Relaxed structures: Al4HfZr2C6

In Al4HfZr2C6, one Al atom in 16 (site 2 of 4) was replaced by Cd or In. All runs used one cell of 52 atoms, in which the atoms and the lattice relaxed.

Cd substituting for Al (site 2 of 4) in Al4HfZr2C6 (R3m), 1 in 16, relaxed in r2SCAN:
{"group": "R3m", "cell": {"a": 6.68, "c": 49.431}, "sites": [["Al", "3a", 0, 0, 0.1468], ["Al", "3a", 0, 0, 0.7681], ["Al", "3a", 0, 0, 0.8522], ["Al", "9b", 0.0054, 0.5027, 0.2321], ["Al", "9b", 0.1672, 0.3343, 0.4805], ["Al", "9b", 0.1672, 0.3345, 0.1842], ["Al", "9b", 0.1676, 0.3352, 0.1011], ["C", "3a", 0, 0, 0.0829], ["C", "3a", 0, 0, 0.1877], ["C", "3a", 0, 0, 0.306], ["C", "3a", 0, 0, 0.6951], ["C", "3a", 0, 0, 0.8075], ["C", "3a", 0, 0, 0.9168], ["C", "9b", 0.0011, 0.5005, 0.1922], ["C", "9b", 0.1671, 0.3341, 0.4162], ["C", "9b", 0.1671, 0.3343, 0.0287], ["C", "9b", 0.1678, 0.3356, 0.6402], ["C", "9b", 0.168, 0.3359, 0.1403], ["C", "9b", 0.1756, 0.3511, 0.2521], ["Cd", "3a", 0, 0, 0.2308], ["Hf", "3a", 0, 0, 0.3881], ["Hf", "9b", 0.1668, 0.3336, 0.7217], ["Zr", "3a", 0, 0, 0.0002], ["Zr", "3a", 0, 0, 0.6126], ["Zr", "9b", 0.1668, 0.3337, 0.334], ["Zr", "9b", 0.1674, 0.3347, 0.9451]]}

Cd substituting for Al (site 2 of 4) in Al4HfZr2C6 (R3m), 1 in 16, relaxed in PBEsol:
{"group": "R3m", "cell": {"a": 6.651, "c": 49.165}, "sites": [["Al", "3a", 0, 0, 0.1466], ["Al", "3a", 0, 0, 0.7676], ["Al", "3a", 0, 0, 0.8525], ["Al", "9b", 0.0047, 0.5023, 0.2325], ["Al", "9b", 0.1672, 0.3343, 0.4803], ["Al", "9b", 0.1674, 0.3348, 0.1845], ["Al", "9b", 0.1675, 0.3349, 0.1007], ["C", "3a", 0, 0, 0.0825], ["C", "3a", 0, 0, 0.1881], ["C", "3a", 0, 0, 0.3061], ["C", "3a", 0, 0, 0.6949], ["C", "3a", 0, 0, 0.8074], ["C", "3a", 0, 0, 0.9172], ["C", "9b", 0.001, 0.5005, 0.1924], ["C", "9b", 0.1669, 0.3339, 0.0284], ["C", "9b", 0.167, 0.3339, 0.4158], ["C", "9b", 0.1676, 0.3353, 0.6402], ["C", "9b", 0.1679, 0.3357, 0.1402], ["C", "9b", 0.175, 0.35, 0.2524], ["Cd", "3a", 0, 0, 0.2313], ["Hf", "3a", 0, 0, 0.3878], ["Hf", "9b", 0.1667, 0.3335, 0.7214], ["Zr", "3a", 0, 0, 0.0003], ["Zr", "3a", 0, 0, 0.6129], ["Zr", "9b", 0.1667, 0.3335, 0.3339], ["Zr", "9b", 0.1673, 0.3347, 0.9455]]}

In substituting for Al (site 2 of 4) in Al4HfZr2C6 (R3m), 1 in 16, relaxed in r2SCAN:
{"group": "R3m", "cell": {"a": 6.678, "c": 49.424}, "sites": [["Al", "3a", 0, 0, 0.1466], ["Al", "3a", 0, 0, 0.7681], ["Al", "3a", 0, 0, 0.852], ["Al", "9b", 0.0041, 0.502, 0.2318], ["Al", "9b", 0.1673, 0.3347, 0.4803], ["Al", "9b", 0.1673, 0.3347, 0.1012], ["Al", "9b", 0.1682, 0.3363, 0.1838], ["C", "3a", 0, 0, 0.0831], ["C", "3a", 0, 0, 0.1884], ["C", "3a", 0, 0, 0.3061], ["C", "3a", 0, 0, 0.6953], ["C", "3a", 0, 0, 0.8074], ["C", "3a", 0, 0, 0.9168], ["C", "9b", 0.0006, 0.5003, 0.1921], ["C", "9b", 0.1669, 0.3337, 0.4164], ["C", "9b", 0.1669, 0.3339, 0.0287], ["C", "9b", 0.1675, 0.3351, 0.1404], ["C", "9b", 0.1676, 0.3352, 0.64], ["C", "9b", 0.1743, 0.3485, 0.2515], ["Hf", "3a", 0, 0, 0.3883], ["Hf", "9b", 0.1667, 0.3334, 0.7218], ["In", "3a", 0, 0, 0.2308], ["Zr", "3a", 0, 0, 0.0007], ["Zr", "3a", 0, 0, 0.6126], ["Zr", "9b", 0.001, 0.5005, 0.6124], ["Zr", "9b", 0.1668, 0.3335, 0.3341]]}

In substituting for Al (site 2 of 4) in Al4HfZr2C6 (R3m), 1 in 16, relaxed in PBEsol:
{"group": "R3m", "cell": {"a": 6.651, "c": 49.168}, "sites": [["Al", "3a", 0, 0, 0.1477], ["Al", "3a", 0, 0, 0.2324], ["Al", "3a", 0, 0, 0.8537], ["Al", "9b", 0.0012, 0.5006, 0.2326], ["Al", "9b", 0.0013, 0.5007, 0.8533], ["Al", "9b", 0.0032, 0.5016, 0.1493], ["Al", "9b", 0.1685, 0.337, 0.101], ["C", "3a", 0, 0, 0.0827], ["C", "3a", 0, 0, 0.1928], ["C", "3a", 0, 0, 0.305], ["C", "3a", 0, 0, 0.6938], ["C", "3a", 0, 0, 0.8113], ["C", "3a", 0, 0, 0.9173], ["C", "9b", 0.0003, 0.5002, 0.9174], ["C", "9b", 0.0004, 0.5002, 0.3049], ["C", "9b", 0.0017, 0.5008, 0.1931], ["C", "9b", 0.0017, 0.5009, 0.6932], ["C", "9b", 0.0146, 0.5073, 0.0814], ["C", "9b", 0.167, 0.3339, 0.141], ["Hf", "3a", 0, 0, 0.612], ["Hf", "9b", 0, 0.5, 0.6119], ["In", "3a", 0, 0, 0.7688], ["Zr", "3a", 0, 0, 0.387], ["Zr", "3a", 0, 0, 0.9993], ["Zr", "9b", 0.0001, 0.5, 0.9992], ["Zr", "9b", 0.1671, 0.3341, 0.7206]]}
